Relaxed structures: Cd3Zn2Se3TeS

In Cd3Zn2Se3TeS, every Zn atom was replaced by Mg, Sn, Hg or Pb. Each began in the structure of Cd3Zn2Se3TeS, and the atoms and the lattice relaxed within its symmetry.

Cd3Mg2Se3TeS (Cm), relaxed in PBEsol (VASP):
{"group": "Cm", "cell": {"a": 22.24, "b": 4.293, "c": 6.029, "beta": 105.67}, "sites": [["Cd", "2a", 0.0942, 0.5, 0.6269], ["Cd", "2a", 0.2066, 0, 0.21], ["Cd", "2a", 0.3018, 0.5, 0.8012], ["Mg", "2a", 0.4059, 0, 0.4001], ["Mg", "2a", 0.491, 0.5, 0.9585], ["S", "2a", 0.4934, 0, 0.7525], ["Se", "2a", 0.2013, 0.5, 0.9508], ["Se", "2a", 0.3081, 0, 0.5536], ["Se", "2a", 0.4025, 0.5, 0.159], ["Te", "2a", 0.0953, 0, 0.3373]]}

Cd3Mg2Se3TeS (Cm), relaxed in r2SCAN (VASP):
{"group": "Cm", "cell": {"a": 22.439, "b": 4.309, "c": 6.051, "beta": 105.62}, "sites": [["Cd", "2a", 0.0937, 0.5, 0.6274], ["Cd", "2a", 0.2066, 0, 0.2101], ["Cd", "2a", 0.3024, 0.5, 0.8025], ["Mg", "2a", 0.4058, 0, 0.401], ["Mg", "2a", 0.4906, 0.5, 0.9596], ["S", "2a", 0.4925, 0, 0.7528], ["Se", "2a", 0.2015, 0.5, 0.9486], ["Se", "2a", 0.3086, 0, 0.5518], ["Se", "2a", 0.4032, 0.5, 0.1614], ["Te", "2a", 0.0949, 0, 0.3348]]}

Cd3Sn2Se3TeS (Cm), relaxed in PBEsol (VASP):
{"group": "Cm", "cell": {"a": 20.409, "b": 4.419, "c": 6.521, "beta": 96.01}, "sites": [["Cd", "2a", 0.0964, 0.5, 0.618], ["Cd", "2a", 0.2069, 0, 0.1909], ["Cd", "2a", 0.296, 0.5, 0.743], ["S", "2a", 0.0116, 0.5, 0.2975], ["Se", "2a", 0.2048, 0.5, 0.4237], ["Se", "2a", 0.3063, 0, 0.9661], ["Se", "2a", 0.421, 0.5, 0.6468], ["Sn", "2a", 0.3894, 0, 0.3991], ["Sn", "2a", 0.4717, 0.5, 0.0778], ["Te", "2a", 0.0959, 0, 0.8872]]}

Cd3Sn2Se3TeS (Cm), relaxed in r2SCAN (VASP):
{"group": "Cm", "cell": {"a": 20.937, "b": 4.418, "c": 6.631, "beta": 95.72}, "sites": [["Cd", "2a", 0.0981, 0.5, 0.6154], ["Cd", "2a", 0.2061, 0, 0.1901], ["Cd", "2a", 0.2939, 0.5, 0.7434], ["S", "2a", 0.0128, 0.5, 0.3027], ["Se", "2a", 0.2045, 0.5, 0.4237], ["Se", "2a", 0.3015, 0, 0.9621], ["Se", "2a", 0.4179, 0.5, 0.6489], ["Sn", "2a", 0.3933, 0, 0.4012], ["Sn", "2a", 0.4757, 0.5, 0.0755], ["Te", "2a", 0.0962, 0, 0.887]]}

Cd3Hg2Se3TeS (Cm), relaxed in PBEsol (VASP):
{"group": "Cm", "cell": {"a": 22.543, "b": 4.345, "c": 6.131, "beta": 105.7}, "sites": [["Cd", "2a", 0.0952, 0.5, 0.561], ["Cd", "2a", 0.2067, 0, 0.2099], ["Cd", "2a", 0.2981, 0.5, 0.8042], ["Hg", "2a", 0.4047, 0, 0.4118], ["Hg", "2a", 0.4959, 0.5, 0.0134], ["S", "2a", 0.4967, 0, 0.2442], ["Se", "2a", 0.2008, 0.5, 0.4492], ["Se", "2a", 0.3041, 0, 0.0541], ["Se", "2a", 0.3981, 0.5, 0.654], ["Te", "2a", 0.0995, 0, 0.8483]]}

Cd3Hg2Se3TeS (Cm), relaxed in r2SCAN (VASP):
{"group": "Cm", "cell": {"a": 22.728, "b": 4.385, "c": 6.176, "beta": 105.72}, "sites": [["Cd", "2a", 0.0952, 0.5, 0.5609], ["Cd", "2a", 0.2068, 0, 0.2112], ["Cd", "2a", 0.2981, 0.5, 0.8056], ["Hg", "2a", 0.4052, 0, 0.4124], ["Hg", "2a", 0.4957, 0.5, 0.0108], ["S", "2a", 0.4967, 0, 0.2437], ["Se", "2a", 0.201, 0.5, 0.4499], ["Se", "2a", 0.304, 0, 0.0543], ["Se", "2a", 0.3977, 0.5, 0.6529], ["Te", "2a", 0.0995, 0, 0.8482]]}

Cd3Pb2Se3TeS (Cm), relaxed in PBEsol (VASP):
{"group": "Cm", "cell": {"a": 24.924, "b": 4.322, "c": 5.978, "beta": 99.03}, "sites": [["Cd", "2a", 0.1078, 0.5, 0.5999], ["Cd", "2a", 0.2031, 0, 0.2051], ["Cd", "2a", 0.2908, 0.5, 0.7611], ["Pb", "2a", 0.3954, 0, 0.319], ["Pb", "2a", 0.4981, 0.5, 0.0496], ["S", "2a", 0.0196, 0.5, 0.3322], ["Se", "2a", 0.202, 0.5, 0.4546], ["Se", "2a", 0.2903, 0, 0.0159], ["Se", "2a", 0.3865, 0.5, 0.6183], ["Te", "2a", 0.1063, 0, 0.8943]]}

Cd3Pb2Se3TeS (Cm), relaxed in r2SCAN (VASP):
{"group": "Cm", "cell": {"a": 25.684, "b": 4.338, "c": 5.972, "beta": 99.08}, "sites": [["Cd", "2a", 0.1082, 0.5, 0.5968], ["Cd", "2a", 0.2039, 0, 0.2081], ["Cd", "2a", 0.2897, 0.5, 0.7615], ["Pb", "2a", 0.0023, 0, 0.0482], ["Pb", "2a", 0.3927, 0, 0.3131], ["S", "2a", 0.021, 0.5, 0.3337], ["Se", "2a", 0.2017, 0.5, 0.4596], ["Se", "2a", 0.2898, 0, 0.0215], ["Se", "2a", 0.3821, 0.5, 0.61], ["Te", "2a", 0.1085, 0, 0.8976]]}

Cd3Sn2Se3TeS (Cm), held on the lattice of Cd3Zn2Se3TeS, relaxed in HSE06 (VASP):
{"group": "Cm", "cell": {"a": 22.266, "b": 4.214, "c": 5.931, "beta": 105.37}, "sites": [["Cd", "2a", 0.2169, 0, 0.212], ["Cd", "2a", 0.298, 0.5, 0.8797], ["Cd", "2a", 0.4004, 0, 0.53], ["S", "2a", 0.4957, 0, 0.8845], ["Se", "2a", 0.104, 0, 0.2939], ["Se", "2a", 0.1867, 0.5, 0.9401], ["Se", "2a", 0.2947, 0, 0.6175], ["Sn", "2a", 0.0274, 0.5, 0.3346], ["Sn", "2a", 0.0665, 0, 0.8278], ["Te", "2a", 0.4097, 0.5, 0.2299]]}

Cd3Sn2Se3TeS (Cm), held on the lattice of Cd3Zn2Se3TeS, relaxed in PBEsol (VASP):
{"group": "Cm", "cell": {"a": 22.049, "b": 4.166, "c": 5.874, "beta": 105.34}, "sites": [["Cd", "2a", 0.0994, 0.5, 0.4686], ["Cd", "2a", 0.2017, 0, 0.1209], ["Cd", "2a", 0.2828, 0.5, 0.8041], ["S", "2a", 0.006, 0.5, 0.1072], ["Se", "2a", 0.2069, 0.5, 0.3904], ["Se", "2a", 0.3165, 0, 0.0812], ["Se", "2a", 0.3926, 0.5, 0.6904], ["Sn", "2a", 0.4336, 0.5, 0.1655], ["Sn", "2a", 0.4712, 0, 0.649], ["Te", "2a", 0.0892, 0, 0.7725]]}

Cd3Sn2Se3TeS (Cm), held on the lattice of Cd3Zn2Se3TeS, relaxed in r2SCAN (VASP):
{"group": "Cm", "cell": {"a": 22.25, "b": 4.196, "c": 5.906, "beta": 105.3}, "sites": [["Cd", "2a", 0.0999, 0.5, 0.468], ["Cd", "2a", 0.2015, 0, 0.1204], ["Cd", "2a", 0.2825, 0.5, 0.7997], ["S", "2a", 0.0056, 0.5, 0.1097], ["Se", "2a", 0.2066, 0.5, 0.3882], ["Se", "2a", 0.3147, 0, 0.0741], ["Se", "2a", 0.3935, 0.5, 0.6967], ["Sn", "2a", 0.4341, 0.5, 0.1663], ["Sn", "2a", 0.4712, 0, 0.6572], ["Te", "2a", 0.0902, 0, 0.7699]]}
